Computed properties of CoCu3Sn4 (P4/mmm)

This crystal was modelled from CoCu3Al4 (P4/mmm) by replacing Al by Sn.

VASP relaxed the cell in r2SCAN, with PBE PAW potentials (Co, Cu, Sn_d), a 500 eV cutoff, Gaussian smearing of 0.1 eV. A copy was also relaxed with PBEsol (VASP) and the machine-learned potential MACE-MPA-0.

Computing times, on virtual CPUs of a shared Intel Xeon server
Method | k-points | One run
r2SCAN (VASP) | 12×12×3 | not given
PBEsol (VASP) | 12×12×3 | not given
MACE-MPA-0 | n/a | under 1 s on 1 CPU
PBEsol+DMFT (w2dynamics) | 12×12×2 | 6.5 min on 8 CPUs
One run is the wall time to compute the 8-atom cell from scratch, at fixed geometry with those k-points, plus any analysis of its bands, orbitals and charges, which differs between methods. DMFT's k-points and times are for primitive cells, which can have fewer atoms, and one run covers its bands and all the iterations of its loop.

A machine-learned potential finds that this structure, once disturbed, distorts and gains at least 167 meV per atom. The properties listed below are for a state with no moment on Co. The density of states is a broadened average over interpolated bands, and can be 20% or more from the value at the Fermi level itself.

Formation energy (eV/atom): r2SCAN gives 0.342, PBEsol gives 0.177, MACE-MPA-0 gives 0.194
Volume per atom (Å³): r2SCAN gives 17.54, PBEsol gives 17.24, MACE-MPA-0 gives 18.29
Density of states at E_F (states/eV per atom): r2SCAN gives 0.54, PBEsol gives 0.60

It has no band gap in r2SCAN. Dynamical mean-field theory (PBEsol+DMFT in w2dynamics; U = 7.3 eV and J = 0.88 eV on Co d) describes the paramagnet at 600 K. Such results depend on U and J. The paramagnet is a Fermi liquid. It has a mass enhancement of 1.2 and no large unscreened d moment.

At 0 K, MACE-MPA-0 finds almost no stiffness against one strain. In r2SCAN it is unstable against its elements.

data_CoCu3Sn4
_symmetry_space_group_name_H-M 'P4/mmm'
_symmetry_Int_Tables_number 123
_cell_length_a 3.154
_cell_length_b 3.154
_cell_length_c 14.108
_cell_angle_alpha 90
_cell_angle_beta 90
_cell_angle_gamma 90
loop_
_atom_site_label
_atom_site_fract_x
_atom_site_fract_y
_atom_site_fract_z
Sn1 0.5 0.5 0.1097
Sn2 0.5 0.5 0.3667
Co1 0 0 0
Cu1 0 0 0.5
Cu2 0 0 0.2326